Crystal record: Au4In4TeSe7 (Pm)

Au4In4TeSe7 was modelled from AuInTe2 (I-42m) by replacing 87.5% of the Te by Se in an ordered pattern.

VASP relaxed the cell in HSE06, with PBE PAW potentials (Se, In_d, Te_GW, Au), a 450 eV cutoff, Gaussian smearing of 0.02 eV, 25% exact exchange screened at 0.2 1/Å, and energies, forces and stresses corrected to twice the k-points along each axis by r2SCAN's change. A copy was also relaxed with r2SCAN (VASP) and the machine-learned potential MACE-MPA-0+D3(BJ).

Computing times, on virtual CPUs of a shared Intel Xeon server
Method | k-points | One run
HSE06 (VASP) | 2×2×2 | 6.4 min on 16 CPUs
r2SCAN (VASP) | 3×3×3 | 4.3 min on 4 CPUs
LAK (VASP) | 3×3×3 | 12 min on 2 CPUs
DD-RSH-CAM (VASP) | 2×2×2 | 4.5 min on 16 CPUs
MACE-MPA-0+D3(BJ) | n/a | under 1 s on 1 CPU
One run is the wall time to compute the 16-atom cell from scratch, at fixed geometry with those k-points, plus any analysis of its bands, orbitals and charges, which differs between methods. One run of DD-RSH-CAM (VASP) leaves out the run for its permittivity. Semilocal runs correct the energies, forces and stresses of HSE06 (VASP) for a coarse k-mesh, and a single run's time leaves them out.

Spin-orbit coupling is left out of the properties listed below, though the crystal holds Te. The HSE06 k-mesh is coarse, which can put its gap about 0.05 eV off.

Property | HSE06 | r2SCAN | MACE-MPA-0+D3(BJ)
Band gap (eV) | 2.16 | 1.65 | n/a
Formation energy (eV/atom) | −0.457 | −0.455 | −0.299
Volume per atom (Å³) | 30.46 | 29.71 | 28.81
Bulk modulus (GPa) | n/a | n/a | 27

In HSE06 the gap is indirect. GAM in the program VASP disagrees on the volume per atom, giving 33.60 Å³.

At 0 K, MACE-MPA-0+D3(BJ) finds no imaginary vibration at the zone centre.

data_Au4In4TeSe7
_symmetry_space_group_name_H-M 'Pm'
_symmetry_Int_Tables_number 6
_cell_length_a 8.047
_cell_length_b 8.396
_cell_length_c 8.141
_cell_angle_alpha 90
_cell_angle_beta 117.64
_cell_angle_gamma 90
loop_
_atom_site_label
_atom_site_fract_x
_atom_site_fract_y
_atom_site_fract_z
In1 0.0033 0.2486 0.4963
In2 0.498 0.2466 0.9986
Se1 0.8664 0.286 0.1328
Se2 0.3717 0.2129 0.6355
Se3 0.4188 0 0.1517
Se4 0.93 0.5 0.6496
Se5 0.8486 0 0.5751
Te1 0.3197 0.5 0.0845
Au1 0.6104 0.5 0.4017
Au2 0.109 0 0.8858
Au3 0.8904 0 0.109
Au4 0.3942 0.5 0.6161